Monoclinic Zr6C2N3O from first principles

Zr6C2N3O was modelled from Zr6C5O (C2/m) by replacing 60% of the C by N in an ordered pattern.

How was it computed?
We optimised the atoms and lattice with plane-wave r2SCAN, keeping the symmetry. For comparison we relaxed it with the hybrid HSE06 and PBEsol.

Computing times, on virtual CPUs of a shared Intel Xeon server
Method | k-points | One run
r2SCAN | 7×7×6 | 2.8 min on 2 CPUs
PBEsol | 7×7×6 | 2.8 min on 1 CPU
r2SCAN (second run) | 7×7×6 | 1.7 min on 2 CPUs
HSE06 | 7×7×6 | 2.6 min on 8 CPUs
HISS | 7×7×6 | 2.7 min on 8 CPUs
One run is the wall time to compute the 12-atom cell from scratch, at fixed geometry with those k-points, plus any analysis of its bands, orbitals and charges, which differs between methods.

The formation energy's elemental references include diamond-cubic C. HSE06 tends to make a metal's bands too wide and its moments too large, so a GGA is often nearer to measurement. The density of states is a broadened average over interpolated bands, and can be 20% or more from the value at the Fermi level itself.

Where are the atoms?
The crystal is monoclinic, C2/m (No. 12), with a = 5.663 Å, b = 9.831 Å, c = 5.682 Å, β = 109.4°. Its sites are N 2a (0, 0, 0), 4h (0, 0.167, 1/2); C 4g (0, 0.334, 0); O 2d (0, 1/2, 1/2); Zr 4i (0.756, 0, 0.237), 8j (0.245, 0.173, 0.244).

What does the calculation predict?
Formation energy (eV/atom): r2SCAN gives −1.851, HSE06 gives −1.767, PBEsol gives −1.785
Volume per atom (Å³): r2SCAN gives 12.43, HSE06 gives 12.25, PBEsol gives 12.14
Bulk modulus (GPa): r2SCAN gives 237, PBEsol gives 244
Density of states within 0.4 eV of E_F (states/eV per atom): r2SCAN gives 0.26, HSE06 gives 0.22, PBEsol gives 0.27
Shear modulus (GPa): r2SCAN gives 156, PBEsol gives 157
Debye temperature from elasticity (K): r2SCAN gives 672, PBEsol gives 671

It has no band gap in r2SCAN, and the states at the Fermi level are mainly Zr d. It has none in HSE06 or HISS either.

What is known of its stability?
At 0 K, PBEsol finds no imaginary vibration at the zone centre. Its r2SCAN energy of mixing from Zr6C5O and Zr6N5O in the C2/m structure is −39 meV/atom.